Magnetic moments of Ni2Al2Si (P63/mmc)

The starting structure is that of Pt2Si3 (P63/mmc), with Pt replaced by Ni, and the Si on one of its sites replaced by Al.

Method
VASP relaxed the atoms and the lattice in PBE, with PBE PAW potentials (Al, Si, Ni_pv), a 520 eV cutoff, Gaussian smearing of 0.1 eV and 8×8×2 k-points along the computed cell's own vectors. The spins are collinear and spin–orbit coupling is left out, so no moment has an orbital part. An atom's moment is the part within a sphere round it, so the atoms' moments needn't add up to the cell's.

Computing times, on virtual CPUs of a shared Intel Xeon server
Method | k-points | Work | Runs | Total CPU time
PBE (VASP) | 8×8×2 | 1 cell of 10 atoms, relaxed | 8 | 80 min
A total includes any relaxation, mostly from another method's geometry, and further runs for band edges, spin states, other properties or references, whose cells and meshes can differ.

A machine-learned potential finds that the relaxed structure, once disturbed, distorts and gains about 41 meV per atom or more. The PBE formation energy is against the pure elements, each relaxed by the same method, and has no fitted corrections. In a test on known compounds, such values lay typically 0.05 eV per atom from measured enthalpies, and over 0.18 in one case of ten. It doesn't show whether the crystal is stable against other compounds.

Structure
The crystal is hexagonal, P63/mmc (No. 194), with a = 3.757 Å, c = 11.627 Å. These and the sites are of the conventional cell, and the computed one has 10 atoms.

Element | Site | Position | Spin moment in PBE (μB)
Al | 4f | 2/3, 1/3, 0.0678 | 0.00
Si | 2b | 0, 0, 1/4 | 0.00
Ni | 4f | 1/3, 2/3, 0.1501 | 0.00

Results
Net spin moment of the 10-atom cell: PBE gives 0.00 μB
Formation energy: PBE gives −0.343 eV/atom
Volume: PBE gives 14.21 Å³ per atom

In PBE the state given has no atom with a moment of 0.1 μB or more, and no gap or one of under 0.1 eV. Its spins started with sizes of 1.5 μB on Ni. The crystal was first relaxed from a start with parallel spins, and two other patterns of signs were then tried at that geometry. Both ended with much the same moments as the first. An order that wasn't tried may lie lower. The relaxation kept the symmetry of the atoms and their starting spins. Any distortions of under 0.02 Å were then averaged out.